Relaxed structures: GaBSb2

One point defect at a time was put into GaBSb2: Ga-on-B antisite; Sb vacancy (next to 1 B and 3 Ga). The perfect cell has 28 atoms. Its lattice was held, and the atoms relaxed.

A neutral Ga-on-B antisite in GaBSb2 (R3m), 28-atom cell, relaxed in PBEsol (VASP):
{"group": "R3", "cell": {"a": 10.567, "c": 19.975}, "sites": [["B", "9b", 0.0435, 0.2312, 0.6688], ["B", "9b", 0.1429, 0.7069, 0.9986], ["Ga", "3a", 0, 0, 0.0001], ["Ga", "3a", 0, 0, 0.5014], ["Ga", "9b", 0.051, 0.2463, 0.1696], ["Ga", "9b", 0.1409, 0.7177, 0.5005], ["Sb", "3a", 0, 0, 0.1288], ["Sb", "3a", 0, 0, 0.6334], ["Sb", "9b", 0.0433, 0.2389, 0.2996], ["Sb", "9b", 0.0498, 0.2377, 0.7826], ["Sb", "9b", 0.1231, 0.7207, 0.6303], ["Sb", "9b", 0.1446, 0.7138, 0.1121]]}

A neutral Sb vacancy (next to 1 B and 3 Ga) in GaBSb2 (R3m), 28-atom cell, relaxed in PBEsol (VASP):
{"group": "R3", "cell": {"a": 10.567, "c": 19.975}, "sites": [["B", "3a", 0, 0, 0.2726], ["B", "9b", 0.0484, 0.241, 0.9542], ["B", "9b", 0.1454, 0.7167, 0.2894], ["Ga", "3a", 0, 0, 0.7891], ["Ga", "9b", 0.03, 0.1646, 0.4503], ["Ga", "9b", 0.1475, 0.7292, 0.7852], ["Sb", "3a", 0, 0, 0.9222], ["Sb", "9b", 0.0482, 0.2344, 0.5849], ["Sb", "9b", 0.0638, 0.2574, 0.069], ["Sb", "9b", 0.1431, 0.7131, 0.9189], ["Sb", "9b", 0.1495, 0.7388, 0.4034]]}
